Relaxed structures: KLiNb2O6

Biaxial strain was applied to KLiNb2O6 in the (0001) plane. Positive strain is tensile. Indices refer to the conventional cell of the ordered crystal (R3). The atoms and the rest of the lattice relaxed, so that the only stress is the imposed one.

KLiNb2O6 (R3), -1% biaxial strain in the (0001) plane, relaxed in PBE (VASP):
10
Lattice="-5.3033 0.0003 -0.0015 2.6517 -4.5928 0.0007 2.6515 1.5317 6.3153" pbc="T T T"
Li -2.651 -1.53 1.842
O 1.668 -3.194 1.873
O -0.719 -1.551 1.872
O -3.6 0.153 1.871
Nb 0 0 2.748
Nb 0 -3.061 3.256
O 3.631 -3.306 4.078
O 0.624 -1.491 4.078
O -1.605 0.206 4.077
K 2.651 -1.53 5.876

KLiNb2O6 (R3), -2% biaxial strain in the (0001) plane, relaxed in PBE (VASP):
10
Lattice="-5.2497 0.0003 -0.0017 2.6249 -4.5464 0.0008 2.6249 1.516 6.3633" pbc="T T T"
O 1.644 -3.156 1.886
Li -2.624 -1.515 1.866
O -0.713 -1.544 1.885
O -3.555 0.155 1.885
Nb 0 0 2.77
Nb 0 -3.03 3.279
O 3.578 -3.256 4.103
O 0.64 -1.47 4.102
O -1.594 0.181 4.101
K 2.625 -1.515 5.935

KLiNb2O6 (R3), -3% biaxial strain in the (0001) plane, relaxed in PBE (VASP):
10
Lattice="-5.1962 0.0003 -0.0017 2.5982 -4.5 0.0006 2.5981 1.5008 6.4103" pbc="T T T"
O 1.621 -3.119 1.899
Li -2.598 -1.499 1.885
O -0.707 -1.536 1.898
O -3.511 0.157 1.897
Nb 0 0.001 2.79
Nb 0 -2.999 3.305
O 3.525 -3.206 4.127
O 0.657 -1.449 4.126
O -1.584 0.157 4.126
K 2.598 -1.499 5.993

KLiNb2O6 (R3), -3% biaxial strain in the (0001) plane, other dimensions held, relaxed in PBE (VASP):
10
Lattice="-5.1962 0.0003 -0.0002 2.5982 -4.5 0.0002 2.5963 1.5005 6.2671" pbc="T T T"
Li -2.599 -1.499 1.743
O 1.623 -3.114 1.844
O -0.713 -1.536 1.844
O -3.51 0.151 1.844
Nb -0.001 0 2.733
Nb -0.001 -3 3.248
O 3.532 -3.222 4.074
O 0.638 -1.447 4.073
O -1.574 0.171 4.073
K 2.597 -1.5 5.859
